Relaxed structures: Li2AgSn

Films of Li2AgSn with (110) faces were cut to different thicknesses. Each has the bulk's composition, and bare surfaces. The in-plane lattice was held at the bulk's, and all atoms relaxed.

The (110) surface of Li2AgSn (Fm-3m), 4.5 Å film, relaxed in LDA (VASP) (doubtful):
8
Lattice="4.4593 0 0 0 6.3064 0 0 0 15.2318" pbc="T T F"
Li 0 1.621 6.089
Li 0 4.685 6.089
Sn 2.23 0 6.719
Ag 2.23 3.153 6.898
Ag 0 0 8.334
Sn 0 3.153 8.512
Li 2.23 1.532 9.143
Li 2.23 4.774 9.143

The (110) surface of Li2AgSn (Fm-3m), 6.7 Å film, relaxed in LDA (VASP):
12
Lattice="4.4593 0 0 0 6.3064 0 0 0 17.4635" pbc="T T F"
Li 0 1.598 6.296
Li 0 4.708 6.296
Sn 2.23 0 6.535
Ag 2.23 3.153 6.772
Ag 0 0 8.732
Li 2.23 1.529 8.732
Sn 0 3.153 8.732
Li 2.23 4.778 8.732
Ag 2.23 3.153 10.692
Sn 2.23 0 10.929
Li 0 1.598 11.167
Li 0 4.708 11.167

The (110) surface of Li2AgSn (Fm-3m), 8.9 Å film, relaxed in LDA (VASP) (doubtful):
16
Lattice="4.4593 0 0 0 6.3064 0 0 0 19.6953" pbc="T T F"
Li 0 1.591 5.963
Li 0 4.715 5.963
Sn 2.23 0 6.564
Ag 2.23 3.153 6.696
Ag 0 0 8.313
Sn 0 3.153 8.34
Li 2.23 1.513 8.971
Li 2.23 4.793 8.971
Li 0 1.64 10.724
Li 0 4.667 10.724
Sn 2.23 0 11.355
Ag 2.23 3.153 11.383
Ag 0 0 13
Sn 0 3.153 13.131
Li 2.23 1.562 13.732
Li 2.23 4.744 13.732
